Relaxed structures: Ge6SSe4Te

In Ge6SSe4Te, every Ge atom was replaced by Sn or Pb. Each began in the structure of Ge6SSe4Te, and the atoms and the lattice relaxed within its symmetry.

Ge6SSe4Te (P3m1), relaxed in PBEsol (our DFT code):
{"group": "P3m1", "cell": {"a": 3.936, "c": 19.83}, "sites": [["Ge", "1a", 0, 0, 0.5053], ["Ge", "1a", 0, 0, 0.9888], ["Ge", "1b", "1/3", "2/3", 0.1546], ["Ge", "1b", "1/3", "2/3", 0.6712], ["Ge", "1c", "2/3", "1/3", 0.3193], ["Ge", "1c", "2/3", "1/3", 0.823], ["S", "1a", 0, 0, 0.7608], ["Se", "1a", 0, 0, 0.2496], ["Se", "1b", "1/3", "2/3", 0.9186], ["Se", "1c", "2/3", "1/3", 0.0845], ["Se", "1c", "2/3", "1/3", 0.6008], ["Te", "1b", "1/3", "2/3", 0.4234]]}

Ge6SSe4Te (P3m1), relaxed in HSE06 (our DFT code):
{"group": "P3m1", "cell": {"a": 3.944, "c": 21.046}, "sites": [["Ge", "1a", 0, 0, 0.4996], ["Ge", "1a", 0, 0, 0.9864], ["Ge", "1b", "1/3", "2/3", 0.1522], ["Ge", "1b", "1/3", "2/3", 0.6665], ["Ge", "1c", "2/3", "1/3", 0.3168], ["Ge", "1c", "2/3", "1/3", 0.8206], ["S", "1a", 0, 0, 0.7646], ["Se", "1a", 0, 0, 0.254], ["Se", "1b", "1/3", "2/3", 0.9229], ["Se", "1c", "2/3", "1/3", 0.0888], ["Se", "1c", "2/3", "1/3", 0.6026], ["Te", "1b", "1/3", "2/3", 0.425]]}

Ge6SSe4Te (P3m1), relaxed in LDA (CP2K):
{"group": "P3m1", "cell": {"a": 3.905, "c": 19.807}, "sites": [["Ge", "1a", 0, 0, 0.5051], ["Ge", "1a", 0, 0, 0.9881], ["Ge", "1b", "1/3", "2/3", 0.1536], ["Ge", "1b", "1/3", "2/3", 0.6707], ["Ge", "1c", "2/3", "1/3", 0.3182], ["Ge", "1c", "2/3", "1/3", 0.8227], ["S", "1a", 0, 0, 0.7616], ["Se", "1a", 0, 0, 0.2499], ["Se", "1b", "1/3", "2/3", 0.9191], ["Se", "1c", "2/3", "1/3", 0.0848], ["Se", "1c", "2/3", "1/3", 0.6017], ["Te", "1b", "1/3", "2/3", 0.4245]]}

Sn6SSe4Te (P3m1), relaxed in PBEsol (our DFT code):
{"group": "P3m1", "cell": {"a": 4.221, "c": 20.643}, "sites": [["S", "1a", 0, 0, 0.7537], ["Se", "1a", 0, 0, 0.2433], ["Se", "1b", "1/3", "2/3", 0.9123], ["Se", "1c", "2/3", "1/3", 0.0781], ["Se", "1c", "2/3", "1/3", 0.5954], ["Sn", "1a", 0, 0, 0.5123], ["Sn", "1a", 0, 0, 0.9945], ["Sn", "1b", "1/3", "2/3", 0.16], ["Sn", "1b", "1/3", "2/3", 0.6774], ["Sn", "1c", "2/3", "1/3", 0.3249], ["Sn", "1c", "2/3", "1/3", 0.8288], ["Te", "1b", "1/3", "2/3", 0.4192]]}

Pb6SSe4Te (P3m1), relaxed in PBEsol (our DFT code):
{"group": "P3m1", "cell": {"a": 4.33, "c": 21.221}, "sites": [["Pb", "1a", 0, 0, 0.512], ["Pb", "1a", 0, 0, 0.9952], ["Pb", "1b", "1/3", "2/3", 0.1605], ["Pb", "1b", "1/3", "2/3", 0.677], ["Pb", "1c", "2/3", "1/3", 0.3253], ["Pb", "1c", "2/3", "1/3", 0.8296], ["S", "1a", 0, 0, 0.7533], ["Se", "1a", 0, 0, 0.2435], ["Se", "1b", "1/3", "2/3", 0.9127], ["Se", "1c", "2/3", "1/3", 0.0782], ["Se", "1c", "2/3", "1/3", 0.594], ["Te", "1b", "1/3", "2/3", 0.4187]]}

Pb6SSe4Te (P3m1), relaxed in LDA (CP2K):
{"group": "P3m1", "cell": {"a": 4.264, "c": 20.882}, "sites": [["Pb", "1a", 0, 0, 0.512], ["Pb", "1a", 0, 0, 0.995], ["Pb", "1b", "1/3", "2/3", 0.1601], ["Pb", "1b", "1/3", "2/3", 0.6769], ["Pb", "1c", "2/3", "1/3", 0.3249], ["Pb", "1c", "2/3", "1/3", 0.8297], ["S", "1a", 0, 0, 0.7536], ["Se", "1a", 0, 0, 0.2434], ["Se", "1b", "1/3", "2/3", 0.9129], ["Se", "1c", "2/3", "1/3", 0.0783], ["Se", "1c", "2/3", "1/3", 0.5944], ["Te", "1b", "1/3", "2/3", 0.4188]]}

Sn6SSe4Te (P3m1), held on the lattice of Ge6SSe4Te, relaxed in PBEsol (our DFT code):
{"group": "P3m1", "cell": {"a": 3.936, "c": 19.828}, "sites": [["S", "1a", 0, 0, 0.7536], ["Se", "1a", 0, 0, 0.2423], ["Se", "1b", "1/3", "2/3", 0.9108], ["Se", "1c", "2/3", "1/3", 0.0769], ["Se", "1c", "2/3", "1/3", 0.5969], ["Sn", "1a", 0, 0, 0.5141], ["Sn", "1a", 0, 0, 0.9938], ["Sn", "1b", "1/3", "2/3", 0.1597], ["Sn", "1b", "1/3", "2/3", 0.6793], ["Sn", "1c", "2/3", "1/3", 0.3251], ["Sn", "1c", "2/3", "1/3", 0.8281], ["Te", "1b", "1/3", "2/3", 0.4196]]}

Sn6SSe4Te (P3m1), held on the lattice of Ge6SSe4Te, relaxed in HSE06 (our DFT code):
{"group": "P3m1", "cell": {"a": 3.944, "c": 21.044}, "sites": [["S", "1a", 0, 0, 0.7532], ["Se", "1a", 0, 0, 0.2433], ["Se", "1b", "1/3", "2/3", 0.9118], ["Se", "1c", "2/3", "1/3", 0.0778], ["Se", "1c", "2/3", "1/3", 0.5951], ["Sn", "1a", 0, 0, 0.5118], ["Sn", "1a", 0, 0, 0.995], ["Sn", "1b", "1/3", "2/3", 0.1606], ["Sn", "1b", "1/3", "2/3", 0.6772], ["Sn", "1c", "2/3", "1/3", 0.3259], ["Sn", "1c", "2/3", "1/3", 0.8293], ["Te", "1b", "1/3", "2/3", 0.4191]]}
